La2AsSb (Fd-3m)

La2AsSb was built from La2AsSb (R-3m) by rearranging the As and Sb atoms into a pattern of space group Fd-3m.

Method
The geometry is from PBEsol (VASP, 450 eV cutoff) under symmetry constraints. Values from the machine-learned potential PET-OMAD-S follow a separate relaxation.

Computing times, on virtual CPUs of a shared Intel Xeon server
Method | k-points | One run
PBEsol (VASP) | 4×4×4 | 3.8 min on 16 CPUs
OFR2 (VASP) | 4×4×4 | 25 min on 6 CPUs
HSE06 (VASP) | 4×4×4 | 19 min on 16 CPUs
PET-OMAD-S | n/a | under 1 s on 1 CPU
One run is the wall time to compute the 16-atom cell from scratch, at fixed geometry with those k-points, plus any analysis of its bands, orbitals and charges, which differs between methods. HSE06 (VASP) takes its exact exchange from every second k-point along each axis.

Structure
Cubic, Fd-3m (No. 227, origin choice 1), with a = 12.557 Å
As 16d (0.1250, 0.1250, 0.6250)
Sb 16c (0.1250, 0.1250, 0.1250)
La 32e (0.1199, 0.1199, 0.3801)

La has 3 As at 3.08 and 3 Sb at 3.20 Å.

Properties
Method | Formation energy (eV/atom) | Volume per atom (Å³) | Bulk modulus (GPa)
PBEsol | −1.383 | 30.94 | n/a
PET-OMAD-S | −1.225 | 31.41 | 70

It has no band gap in PBEsol.

Stability
At 0 K, PET-OMAD-S finds no imaginary vibration at the zone centre.